Relaxed structures: WTe2

In WTe2, one W atom in 8 was replaced by Li, Ru or Au. All runs used one cell of 24 atoms, in which the atoms and the lattice relaxed.

Li substituting for W in WTe2 (P63/mmc), 1 in 8, relaxed in r2SCAN+rVV10:
{"group": "P-6m2", "cell": {"a": 7.075, "c": 14.464}, "sites": [["Li", "1a", 0, 0, 0], ["Te", "2g", 0, 0, 0.3762], ["Te", "2i", "2/3", "1/3", 0.1073], ["Te", "6n", 0.1677, 0.3354, 0.1361], ["Te", "6n", 0.5002, 0.0005, 0.3752], ["W", "1f", "2/3", "1/3", 0.5], ["W", "3j", 0.0605, 0.5302, 0], ["W", "3k", 0.1673, 0.3346, 0.5]]}

Li substituting for W in WTe2 (P63/mmc), 1 in 8, relaxed in rVV10:
{"group": "P-6m2", "cell": {"a": 7.191, "c": 14.496}, "sites": [["Li", "1a", 0, 0, 0], ["Te", "2g", 0, 0, 0.3745], ["Te", "2i", "2/3", "1/3", 0.1091], ["Te", "6n", 0.1675, 0.3351, 0.1381], ["Te", "6n", 0.5003, 0.0006, 0.3733], ["W", "1f", "2/3", "1/3", 0.5], ["W", "3j", 0.0619, 0.531, 0], ["W", "3k", 0.1675, 0.3349, 0.5]]}

Ru substituting for W in WTe2 (P63/mmc), 1 in 8, relaxed in r2SCAN+rVV10:
24
Lattice="7.1255 0.0291 0 -3.5376 6.1266 0 0 0 14.1246" pbc="T T T"
Te 5.283 1.023 1.64
Te 3.617 4.145 1.716
Te 1.719 1.139 1.898
Te 0.064 4.005 1.898
Ru -0.297 1.885 3.545
W 3.717 2.125 3.545
W -1.809 5.098 3.545
W 1.917 5.242 3.545
Te 1.719 1.139 5.191
Te 0.064 4.005 5.191
Te 5.283 1.023 5.449
Te 3.617 4.145 5.373
Te -0.007 2.049 8.812
Te 3.553 2.066 8.818
Te -1.768 5.116 8.804
Te 1.787 5.123 8.818
W 1.77 1.032 10.607
W 5.339 1.051 10.607
W 0.001 4.097 10.607
W 3.579 4.12 10.607
Te -0.007 2.049 12.402
Te 3.553 2.066 12.395
Te -1.768 5.116 12.409
Te 1.787 5.123 12.396

Ru substituting for W in WTe2 (P63/mmc), 1 in 8, relaxed in rVV10:
24
Lattice="7.2385 0.0261 0 -3.5966 6.2291 0 0 0 14.1751" pbc="T T T"
Te 5.371 1.039 1.603
Te 3.665 4.207 1.704
Te 1.754 1.15 1.878
Te 0.062 4.081 1.878
Ru -0.304 1.915 3.557
W 3.791 2.138 3.557
W -1.842 5.18 3.557
W 1.936 5.35 3.557
Te 1.754 1.15 5.237
Te 0.062 4.081 5.237
Te 3.665 4.207 5.411
Te 5.371 1.039 5.512
Te -0.008 2.084 8.818
Te 3.606 2.098 8.826
Te -1.799 5.202 8.807
Te 1.812 5.206 8.826
W 1.796 1.046 10.645
W 5.423 1.066 10.645
W -0.005 4.165 10.645
W 3.635 4.187 10.645
Te -0.008 2.084 12.471
Te 3.606 2.098 12.464
Te -1.799 5.202 12.483
Te 1.812 5.206 12.464

Au substituting for W in WTe2 (P63/mmc), 1 in 8, spin-polarized, relaxed in r2SCAN+rVV10:
24
Lattice="7.0565 0.0153 -0.0004 -3.515 6.1529 0.0004 -0.0009 0.0005 14.5517" pbc="T T T"
Te -0.008 4.414 1.392
Te 1.683 0.862 1.774
Te 5.362 0.984 1.891
Te 3.516 4.03 2.031
W 3.406 1.776 3.635
Au 0.216 2.455 3.64
W -1.367 5.015 3.636
W 1.393 5.067 3.635
Te 3.516 4.03 5.24
Te 5.365 0.985 5.376
Te 1.688 0.861 5.501
Te -0.007 4.415 5.879
Te -0.015 2.064 9.118
Te 3.514 2.061 9.091
Te -1.783 5.138 9.125
Te 1.771 5.149 9.12
W 1.76 1.044 10.912
W 5.268 1.05 10.912
W -0.004 4.119 10.912
W 3.519 4.093 10.912
Te -0.014 2.064 12.705
Te 3.514 2.061 12.733
Te -1.783 5.138 12.699
Te 1.771 5.149 12.704

Au substituting for W in WTe2 (P63/mmc), 1 in 8, spin-polarized, relaxed in rVV10:
24
Lattice="7.1689 0.0138 -0.0006 -3.5725 6.2591 0.0008 -0.0013 0.0013 14.6002" pbc="T T T"
Te -0.009 4.484 1.359
Te 1.715 0.874 1.737
Te 5.442 1.003 1.866
Te 3.566 4.088 2.019
W 3.456 1.789 3.649
Au 0.235 2.51 3.642
W -1.38 5.111 3.649
W 1.406 5.167 3.649
Te 3.566 4.088 5.278
Te 5.439 1.002 5.433
Te 1.71 0.875 5.557
Te -0.009 4.482 5.938
Te -0.015 2.101 9.125
Te 3.57 2.097 9.089
Te -1.815 5.229 9.135
Te 1.801 5.239 9.127
W 1.793 1.066 10.948
W 5.348 1.071 10.948
W -0.003 4.191 10.949
W 3.573 4.156 10.948
Te -0.015 2.101 12.772
Te 3.57 2.097 12.808
Te -1.815 5.228 12.763
Te 1.801 5.239 12.77
